Relaxed structures: Mg6GaAl

In Mg6GaAl, every Ga atom was replaced by Cd or Sn. Each began in the structure of Mg6GaAl, and the atoms and the lattice relaxed within its symmetry.

Mg6GaAl (P4/mmm), relaxed in PBEsol (VASP):
{"group": "P4/mmm", "cell": {"a": 4.329, "c": 8.683}, "sites": [["Al", "1d", 0.5, 0.5, 0.5], ["Ga", "1c", 0.5, 0.5, 0], ["Mg", "1a", 0, 0, 0], ["Mg", "1b", 0, 0, 0.5], ["Mg", "4i", 0, 0.5, 0.2484]]}

Mg6GaAl (P4/mmm), relaxed in OFR2 (VASP):
{"group": "P4/mmm", "cell": {"a": 4.299, "c": 8.602}, "sites": [["Al", "1d", 0.5, 0.5, 0.5], ["Ga", "1c", 0.5, 0.5, 0], ["Mg", "1a", 0, 0, 0], ["Mg", "1b", 0, 0, 0.5], ["Mg", "4i", 0, 0.5, 0.2486]]}

Mg6GaAl (P4/mmm), relaxed in LAK (VASP):
{"group": "P4/mmm", "cell": {"a": 4.332, "c": 8.666}, "sites": [["Al", "1d", 0.5, 0.5, 0.5], ["Ga", "1c", 0.5, 0.5, 0], ["Mg", "1a", 0, 0, 0], ["Mg", "1b", 0, 0, 0.5], ["Mg", "4i", 0, 0.5, 0.2508]]}

Mg6GaAl (P4/mmm), relaxed in HSEsol (VASP):
{"group": "P4/mmm", "cell": {"a": 4.33, "c": 8.668}, "sites": [["Al", "1d", 0.5, 0.5, 0.5], ["Ga", "1c", 0.5, 0.5, 0], ["Mg", "1a", 0, 0, 0], ["Mg", "1b", 0, 0, 0.5], ["Mg", "4i", 0, 0.5, 0.2483]]}

Mg6GaAl (P4/mmm), relaxed in HSE06 (VASP):
{"group": "P4/mmm", "cell": {"a": 4.355, "c": 8.711}, "sites": [["Al", "1d", 0.5, 0.5, 0.5], ["Ga", "1c", 0.5, 0.5, 0], ["Mg", "1a", 0, 0, 0], ["Mg", "1b", 0, 0, 0.5], ["Mg", "4i", 0, 0.5, 0.2491]]}

Mg6GaAl (P4/mmm), relaxed in LDA (SIESTA):
{"group": "P4/mmm", "cell": {"a": 4.29, "c": 8.608}, "sites": [["Al", "1d", 0.5, 0.5, 0.5], ["Ga", "1c", 0.5, 0.5, 0], ["Mg", "1a", 0, 0, 0], ["Mg", "1b", 0, 0, 0.5], ["Mg", "4i", 0, 0.5, 0.2484]]}

Mg6CdAl (P4/mmm), relaxed in PBEsol (VASP):
{"group": "P4/mmm", "cell": {"a": 4.363, "c": 8.808}, "sites": [["Al", "1d", 0.5, 0.5, 0.5], ["Cd", "1c", 0.5, 0.5, 0], ["Mg", "1a", 0, 0, 0], ["Mg", "1b", 0, 0, 0.5], ["Mg", "4i", 0, 0.5, 0.2551]]}

Mg6CdAl (P4/mmm), relaxed in OFR2 (VASP):
{"group": "P4/mmm", "cell": {"a": 4.334, "c": 8.763}, "sites": [["Al", "1d", 0.5, 0.5, 0.5], ["Cd", "1c", 0.5, 0.5, 0], ["Mg", "1a", 0, 0, 0], ["Mg", "1b", 0, 0, 0.5], ["Mg", "4i", 0, 0.5, 0.2552]]}

Mg6CdAl (P4/mmm), relaxed in LAK (VASP):
{"group": "P4/mmm", "cell": {"a": 4.378, "c": 8.856}, "sites": [["Al", "1d", 0.5, 0.5, 0.5], ["Cd", "1c", 0.5, 0.5, 0], ["Mg", "1a", 0, 0, 0], ["Mg", "1b", 0, 0, 0.5], ["Mg", "4i", 0, 0.5, 0.2597]]}

Mg6CdAl (P4/mmm), relaxed in HSEsol (VASP):
{"group": "P4/mmm", "cell": {"a": 4.373, "c": 8.794}, "sites": [["Al", "1d", 0.5, 0.5, 0.5], ["Cd", "1c", 0.5, 0.5, 0], ["Mg", "1a", 0, 0, 0], ["Mg", "1b", 0, 0, 0.5], ["Mg", "4i", 0, 0.5, 0.2568]]}

Mg6CdAl (P4/mmm), relaxed in HSE06 (VASP):
{"group": "P4/mmm", "cell": {"a": 4.402, "c": 8.849}, "sites": [["Al", "1d", 0.5, 0.5, 0.5], ["Cd", "1c", 0.5, 0.5, 0], ["Mg", "1a", 0, 0, 0], ["Mg", "1b", 0, 0, 0.5], ["Mg", "4i", 0, 0.5, 0.2579]]}

Mg6SnAl (P4/mmm), relaxed in PBEsol (VASP):
{"group": "P4/mmm", "cell": {"a": 4.413, "c": 8.759}, "sites": [["Al", "1d", 0.5, 0.5, 0.5], ["Mg", "1a", 0, 0, 0], ["Mg", "1b", 0, 0, 0.5], ["Mg", "4i", 0, 0.5, 0.2576], ["Sn", "1c", 0.5, 0.5, 0]]}

Mg6SnAl (P4/mmm), relaxed in OFR2 (VASP):
{"group": "P4/mmm", "cell": {"a": 4.376, "c": 8.725}, "sites": [["Al", "1d", 0.5, 0.5, 0.5], ["Mg", "1a", 0, 0, 0], ["Mg", "1b", 0, 0, 0.5], ["Mg", "4i", 0, 0.5, 0.2573], ["Sn", "1c", 0.5, 0.5, 0]]}

Mg6SnAl (P4/mmm), relaxed in LAK (VASP):
{"group": "P4/mmm", "cell": {"a": 4.419, "c": 8.773}, "sites": [["Al", "1d", 0.5, 0.5, 0.5], ["Mg", "1a", 0, 0, 0], ["Mg", "1b", 0, 0, 0.5], ["Mg", "4i", 0, 0.5, 0.2608], ["Sn", "1c", 0.5, 0.5, 0]]}

Mg6SnAl (P4/mmm), relaxed in HSEsol (VASP):
{"group": "P4/mmm", "cell": {"a": 4.395, "c": 8.785}, "sites": [["Al", "1d", 0.5, 0.5, 0.5], ["Mg", "1a", 0, 0, 0], ["Mg", "1b", 0, 0, 0.5], ["Mg", "4i", 0, 0.5, 0.257], ["Sn", "1c", 0.5, 0.5, 0]]}

Mg6SnAl (P4/mmm), relaxed in HSE06 (VASP):
{"group": "P4/mmm", "cell": {"a": 4.42, "c": 8.829}, "sites": [["Al", "1d", 0.5, 0.5, 0.5], ["Mg", "1a", 0, 0, 0], ["Mg", "1b", 0, 0, 0.5], ["Mg", "4i", 0, 0.5, 0.2576], ["Sn", "1c", 0.5, 0.5, 0]]}

Mg6SnAl (P4/mmm), relaxed in LDA (SIESTA):
{"group": "P4/mmm", "cell": {"a": 4.375, "c": 8.677}, "sites": [["Al", "1d", 0.5, 0.5, 0.5], ["Mg", "1a", 0, 0, 0], ["Mg", "1b", 0, 0, 0.5], ["Mg", "4i", 0, 0.5, 0.2575], ["Sn", "1c", 0.5, 0.5, 0]]}

Mg6SnAl (P4/mmm), held on the lattice of Mg6GaAl, relaxed in r2SCAN (VASP):
{"group": "P4/mmm", "cell": {"a": 4.327, "c": 8.657}, "sites": [["Al", "1d", 0.5, 0.5, 0.5], ["Mg", "1a", 0, 0, 0], ["Mg", "1b", 0, 0, 0.5], ["Mg", "4i", 0, 0.5, 0.2578], ["Sn", "1c", 0.5, 0.5, 0]]}

Mg6SnAl (P4/mmm), held on the lattice of Mg6GaAl, relaxed in PBEsol (VASP):
{"group": "P4/mmm", "cell": {"a": 4.329, "c": 8.681}, "sites": [["Al", "1d", 0.5, 0.5, 0.5], ["Mg", "1a", 0, 0, 0], ["Mg", "1b", 0, 0, 0.5], ["Mg", "4i", 0, 0.5, 0.2574], ["Sn", "1c", 0.5, 0.5, 0]]}

Mg6SnAl (P4/mmm), held on the lattice of Mg6GaAl, relaxed in OFR2 (VASP):
{"group": "P4/mmm", "cell": {"a": 4.299, "c": 8.599}, "sites": [["Al", "1d", 0.5, 0.5, 0.5], ["Mg", "1a", 0, 0, 0], ["Mg", "1b", 0, 0, 0.5], ["Mg", "4i", 0, 0.5, 0.2576], ["Sn", "1c", 0.5, 0.5, 0]]}

Mg6SnAl (P4/mmm), held on the lattice of Mg6GaAl, relaxed in LAK (VASP):
{"group": "P4/mmm", "cell": {"a": 4.332, "c": 8.667}, "sites": [["Al", "1d", 0.5, 0.5, 0.5], ["Mg", "1a", 0, 0, 0], ["Mg", "1b", 0, 0, 0.5], ["Mg", "4i", 0, 0.5, 0.2601], ["Sn", "1c", 0.5, 0.5, 0]]}

Mg6SnAl (P4/mmm), held on the lattice of Mg6GaAl, relaxed in HSEsol (VASP):
{"group": "P4/mmm", "cell": {"a": 4.33, "c": 8.669}, "sites": [["Al", "1d", 0.5, 0.5, 0.5], ["Mg", "1a", 0, 0, 0], ["Mg", "1b", 0, 0, 0.5], ["Mg", "4i", 0, 0.5, 0.2571], ["Sn", "1c", 0.5, 0.5, 0]]}

Mg6SnAl (P4/mmm), held on the lattice of Mg6GaAl, relaxed in HSE06 (VASP):
{"group": "P4/mmm", "cell": {"a": 4.355, "c": 8.712}, "sites": [["Al", "1d", 0.5, 0.5, 0.5], ["Mg", "1a", 0, 0, 0], ["Mg", "1b", 0, 0, 0.5], ["Mg", "4i", 0, 0.5, 0.2576], ["Sn", "1c", 0.5, 0.5, 0]]}
